Trigonal BaGe2SnO5 from first principles

This crystal was derived from PbGe2SnO5 (P3m1; itself made from Ge2Sb2Te5 by substitution) by replacing Pb by Ba.

How was it computed?
VASP relaxed the cell in rev-vdW-DF2, with PBE PAW potentials (O, Ge_d, Sn_d, Ba_sv_GW), a 520 eV cutoff, Gaussian smearing of 0.1 eV.

Computing times, on virtual CPUs of a shared server
Method | k-points | One run
rev-vdW-DF2 (VASP) | 11×11×2 | not given
r2SCAN (GPAW) | 11×11×2 | 4.9 min on 6 CPUs
HSE06 (VASP) | 6×6×1 | not given
One run is the wall time to compute the 9-atom cell from scratch, at fixed geometry with those k-points, plus any analysis of its bands, orbitals and charges, which differs between methods.

A machine-learned potential finds that this structure, once disturbed, distorts and gains at least 416 meV per atom. The density of states is a broadened average over interpolated bands, and can be 20% or more from the value at the Fermi level itself. The orbitals' densities at the program's own Fermi level add up to more than the rev-vdW-DF2 density of states. Two such values in three are over 10% too low, and some by half.

Where are the atoms?
data_BaGe2SnO5
_symmetry_space_group_name_H-M 'P3m1'
_symmetry_Int_Tables_number 156
_cell_length_a 3.404
_cell_length_b 3.404
_cell_length_c 14.069
_cell_angle_alpha 90
_cell_angle_beta 90
_cell_angle_gamma 120
loop_
_atom_site_label
_atom_site_fract_x
_atom_site_fract_y
_atom_site_fract_z
O1 0 0 0.0391
O2 0.6667 0.3333 0.8166
O3 0.3333 0.6667 0.2587
O4 0.3333 0.6667 0.5455
O5 0.6667 0.3333 0.3907
Ge1 0.3333 0.6667 0.8808
Ge2 0.6667 0.3333 0.101
Sn1 0 0 0.3347
Ba1 0 0 0.6327

What does the calculation predict?
Formation energy (eV/atom): rev-vdW-DF2 gives −1.330
Volume per atom (Å³): rev-vdW-DF2 gives 15.69
Density of states at E_F (states/eV per atom): rev-vdW-DF2 gives 0.12

It has no band gap in rev-vdW-DF2, and the states at the Fermi level are mainly O p.